Relaxed structures: Zn2Cu

Biaxial strain was applied to Zn2Cu in the (001) plane. Positive strain is tensile. The atoms and the rest of the lattice relaxed, so that the only stress is the imposed one.

Zn2Cu (P4/nmm), relaxed in r2SCAN:
{"group": "P4/nmm", "origin": 2, "cell": {"a": 2.809, "c": 9.961}, "sites": [["Cu", "2c", 0.25, 0.25, 0.9254], ["Zn", "2c", 0.25, 0.25, 0.2299], ["Zn", "2c", 0.25, 0.25, 0.5897]]}

Zn2Cu (P4/nmm), relaxed in PBEsol:
{"group": "P4/nmm", "origin": 2, "cell": {"a": 2.782, "c": 10.036}, "sites": [["Cu", "2c", 0.25, 0.25, 0.9253], ["Zn", "2c", 0.25, 0.25, 0.2306], ["Zn", "2c", 0.25, 0.25, 0.5895]]}

Zn2Cu (P4/nmm), relaxed in HISS:
{"group": "P4/nmm", "origin": 2, "cell": {"a": 2.851, "c": 10.026}, "sites": [["Cu", "2c", 0.25, 0.25, 0.9254], ["Zn", "2c", 0.25, 0.25, 0.2293], ["Zn", "2c", 0.25, 0.25, 0.5901]]}

Zn2Cu (P4/nmm), -1.2% biaxial strain in the (001) plane, relaxed in r2SCAN:
{"group": "P4/nmm", "origin": 2, "cell": {"a": 2.776, "c": 10.157}, "sites": [["Cu", "2c", 0.25, 0.25, 0.9252], ["Zn", "2c", 0.25, 0.25, 0.231], ["Zn", "2c", 0.25, 0.25, 0.5892]]}

Zn2Cu (P4/nmm), -1.2% biaxial strain in the (001) plane, relaxed in PBEsol:
{"group": "P4/nmm", "origin": 2, "cell": {"a": 2.746, "c": 10.343}, "sites": [["Cu", "2c", 0.25, 0.25, 0.9249], ["Zn", "2c", 0.25, 0.25, 0.2313], ["Zn", "2c", 0.25, 0.25, 0.5893]]}

Zn2Cu (P4/nmm), -1.2% biaxial strain in the (001) plane, relaxed in HISS:
{"group": "P4/nmm", "origin": 2, "cell": {"a": 2.846, "c": 10.048}, "sites": [["Cu", "2c", 0.25, 0.25, 0.9253], ["Zn", "2c", 0.25, 0.25, 0.2295], ["Zn", "2c", 0.25, 0.25, 0.5899]]}

Zn2Cu (P4/nmm), -2.4% biaxial strain in the (001) plane, relaxed in r2SCAN:
{"group": "P4/nmm", "origin": 2, "cell": {"a": 2.742, "c": 10.461}, "sites": [["Cu", "2c", 0.25, 0.25, 0.9248], ["Zn", "2c", 0.25, 0.25, 0.2316], ["Zn", "2c", 0.25, 0.25, 0.5891]]}

Zn2Cu (P4/nmm), -2.4% biaxial strain in the (001) plane, relaxed in PBEsol:
{"group": "P4/nmm", "origin": 2, "cell": {"a": 2.713, "c": 10.542}, "sites": [["Cu", "2c", 0.25, 0.25, 0.9241], ["Zn", "2c", 0.25, 0.25, 0.2331], ["Zn", "2c", 0.25, 0.25, 0.5885]]}

Zn2Cu (P4/nmm), -2.4% biaxial strain in the (001) plane, relaxed in HISS:
{"group": "P4/nmm", "origin": 2, "cell": {"a": 2.812, "c": 10.175}, "sites": [["Cu", "2c", 0.25, 0.25, 0.9246], ["Zn", "2c", 0.25, 0.25, 0.2314], ["Zn", "2c", 0.25, 0.25, 0.589]]}

Zn2Cu (P4/nmm), -3.6% biaxial strain in the (001) plane, relaxed in r2SCAN:
{"group": "P4/nmm", "origin": 2, "cell": {"a": 2.708, "c": 10.633}, "sites": [["Cu", "2c", 0.25, 0.25, 0.924], ["Zn", "2c", 0.25, 0.25, 0.2335], ["Zn", "2c", 0.25, 0.25, 0.5883]]}

Zn2Cu (P4/nmm), -3.6% biaxial strain in the (001) plane, relaxed in PBEsol:
{"group": "P4/nmm", "origin": 2, "cell": {"a": 2.68, "c": 10.721}, "sites": [["Cu", "2c", 0.25, 0.25, 0.9234], ["Zn", "2c", 0.25, 0.25, 0.2349], ["Zn", "2c", 0.25, 0.25, 0.5878]]}

Zn2Cu (P4/nmm), -3.6% biaxial strain in the (001) plane, relaxed in HISS:
{"group": "P4/nmm", "origin": 2, "cell": {"a": 2.777, "c": 10.456}, "sites": [["Cu", "2c", 0.25, 0.25, 0.9241], ["Zn", "2c", 0.25, 0.25, 0.2329], ["Zn", "2c", 0.25, 0.25, 0.5883]]}

Zn2Cu (P4/nmm), -3.6% biaxial strain in the (001) plane, other dimensions held, relaxed in r2SCAN:
{"group": "P4/nmm", "origin": 2, "cell": {"a": 2.708, "c": 9.962}, "sites": [["Cu", "2c", 0.25, 0.25, 0.9238], ["Zn", "2c", 0.25, 0.25, 0.234], ["Zn", "2c", 0.25, 0.25, 0.5884]]}

Zn2Cu (P4/nmm), -3.6% biaxial strain in the (001) plane, other dimensions held, relaxed in PBEsol:
{"group": "P4/nmm", "origin": 2, "cell": {"a": 2.68, "c": 10.054}, "sites": [["Cu", "2c", 0.25, 0.25, 0.9235], ["Zn", "2c", 0.25, 0.25, 0.2346], ["Zn", "2c", 0.25, 0.25, 0.5883]]}

Zn2Cu (P4/nmm), -3.6% biaxial strain in the (001) plane, other dimensions held, relaxed in HISS:
{"group": "P4/nmm", "origin": 2, "cell": {"a": 2.777, "c": 9.839}, "sites": [["Cu", "2c", 0.25, 0.25, 0.9242], ["Zn", "2c", 0.25, 0.25, 0.2322], ["Zn", "2c", 0.25, 0.25, 0.5891]]}
